Relaxed structures: TaNbWC3

Films of TaNbWC3 with (010) faces were cut to different thicknesses. Each has the bulk's composition, and bare surfaces. Indices refer to the conventional cell of the ordered crystal (Imm2). The in-plane lattice was held at the bulk's, and all atoms relaxed.

The (010) surface of TaNbWC3 (Imm2), 4.4 Å film, relaxed in PBE (GPAW):
12
Lattice="9.4376 0 0 0 3.1352 0 0 0 15.2192" pbc="T T F"
C 3.187 0 6.437
C 0.016 0 6.498
C 6.235 0 6.496
Ta 1.659 1.568 6.563
Nb 7.801 1.568 6.559
W 4.696 1.568 6.687
W 9.415 0 8.532
Nb 3.082 0 8.66
Ta 6.378 0 8.656
C 1.516 1.568 8.723
C 4.735 1.568 8.722
C 7.906 1.568 8.782

The (010) surface of TaNbWC3 (Imm2), 6.7 Å film, relaxed in PBE (GPAW):
18
Lattice="9.4376 0 0 0 3.1352 0 0 0 17.4385" pbc="T T F"
C 0.023 0 6.425
C 3.179 0 6.377
C 6.234 0 6.419
Ta 1.595 1.568 6.627
Nb 7.868 1.568 6.626
W 4.7 1.568 6.703
Nb 3.169 0 8.719
Ta 6.33 0 8.719
W 9.371 0 8.719
C 1.535 1.568 8.719
C 4.745 1.568 8.719
C 7.868 1.568 8.719
W 4.7 1.568 10.735
Ta 1.595 1.568 10.812
Nb 7.868 1.568 10.813
C 0.023 0 11.013
C 6.234 0 11.02
C 3.179 0 11.061

The (010) surface of TaNbWC3 (Imm2), 8.9 Å film, relaxed in PBE (GPAW):
24
Lattice="9.4376 0 0 0 3.1352 0 0 0 19.6577" pbc="T T F"
C 3.18 0 6.401
C 6.233 0 6.402
C 0.016 0 6.487
Ta 1.617 1.568 6.607
Nb 7.818 1.568 6.59
W 4.722 1.568 6.679
Ta 6.298 0 8.738
W 9.403 0 8.729
C 1.545 1.568 8.684
C 4.738 1.568 8.716
C 7.879 1.568 8.675
Nb 3.177 0 8.76
C 0.019 0 10.941
Ta 1.579 1.568 10.92
W 4.684 1.568 10.929
Nb 7.896 1.568 10.898
C 3.16 0 10.983
C 6.263 0 10.974
W 0.004 0 12.978
Nb 3.1 0 13.068
Ta 6.335 0 13.051
C 4.735 1.568 13.171
C 1.515 1.568 13.256
C 7.899 1.568 13.257
